Relaxed structures: La2PbS4

In La2PbS4, one Pb atom in 4 was replaced by Al, Sb or Au. All runs used one cell of 28 atoms, in which the atoms and the lattice relaxed.

La2PbS4 (I-42d), relaxed in PBE (VASP):
{"group": "I-42d", "cell": {"a": 8.834, "c": 8.775}, "sites": [["La", "8d", 0.1357, 0.25, 0.125], ["Pb", "4b", 0, 0, 0.5], ["S", "16e", 0.075, 0.1732, 0.8083]]}

Al substituting for Pb in La2PbS4 (I-42d), 1 in 4, relaxed in PBE (VASP):
28
Lattice="0 0 -8.7548 0.762 9.0915 0 9.1004 0.762 0" pbc="T T T"
S 7.908 4.239 -8.003
S 1.95 5.607 -8.003
Al 5.31 9.468 -8
La 1.657 2.714 -7.547
La 8.2 7.131 -7.547
S 6.584 0.839 -7.161
S 3.273 9.006 -7.161
S 3.951 3.468 -5.902
S 5.907 6.377 -5.902
La 6.778 3.603 -5.413
La 3.08 6.243 -5.413
S 0.631 2.733 -4.824
S 9.226 7.113 -4.824
Pb 9.86 9.849 -4.204
S 6.134 1.305 -3.673
S 3.724 8.54 -3.673
La 3.258 2.296 -3.396
La 6.6 7.549 -3.396
S 6.682 4.606 -2.646
S 3.175 5.24 -2.646
Pb 9.479 5.304 -2.352
S 0.956 1.624 -1.439
S 8.901 8.222 -1.439
La 7.232 1.974 -1.1
La 2.625 7.872 -1.1
S 4.208 2.164 -0.637
S 5.649 7.681 -0.637
Pb 4.929 4.923 -0.288

Sb substituting for Pb in La2PbS4 (I-42d), 1 in 4, spin-polarized, relaxed in PBE (VASP):
28
Lattice="-0.0075 -0.0556 -8.8394 -0.0313 8.8452 0.0558 8.8509 -0.0313 0.0075" pbc="T T T"
S 7.364 3.611 -8.243
S 1.618 5.084 -8.229
La 1.311 2.222 -7.762
La 7.567 6.502 -7.694
S 1.236 8.215 -7.081
S 6.976 0.443 -7.013
Sb 4.519 0.006 -6.569
S 3.911 2.448 -6.169
S 4.997 5.667 -6.084
La 2.099 5.821 -5.47
La 6.66 3.159 -5.432
S 0.719 2.883 -4.995
S 8.102 5.929 -4.864
Pb 8.83 -0.004 -4.267
S 2.769 8.203 -3.782
S 5.987 0.673 -3.727
La 5.529 6.63 -3.357
La 3.201 2.217 -3.308
S 5.942 3.779 -2.678
S 2.84 5.084 -2.747
Pb 8.811 4.444 -2.185
S 0.615 1.566 -1.66
S 8.191 7.269 -1.596
La 6.593 1.177 -1.026
La 2.201 7.696 -0.96
S 3.713 1.535 -0.603
S 5.068 7.209 -0.546
Pb 4.449 4.46 -0.029

Au substituting for Pb in La2PbS4 (I-42d), 1 in 4, relaxed in PBE (VASP):
28
Lattice="0.0164 0.0035 -8.8674 0.1936 8.8409 -0.0035 8.8345 0.1936 -0.0163" pbc="T T T"
S 7.407 3.732 -8.266
S 1.601 5.301 -8.281
La 1.549 2.438 -7.78
La 7.544 6.599 -7.822
S 6.785 0.489 -7.022
S 2.216 8.536 -6.997
Au 4.614 8.828 -6.799
S 5.014 6.155 -6.289
S 3.966 3.182 -6.196
La 6.714 3.112 -5.521
La 2.318 5.829 -5.514
S 0.757 2.797 -4.99
S 8.269 6.219 -5.019
Pb 0.216 8.818 -4.159
S 5.98 0.821 -3.749
S 3.028 8.202 -3.726
La 3.315 2.209 -3.467
La 5.728 6.821 -3.488
S 6.096 3.955 -2.804
S 2.924 5.063 -2.78
Pb 0.105 4.413 -2.31
S 0.669 1.545 -1.591
S 8.373 7.501 -1.635
La 6.648 1.268 -0.996
La 2.392 7.761 -0.971
S 3.811 1.729 -0.689
S 5.239 7.302 -0.744
Pb 4.519 4.515 -0.298
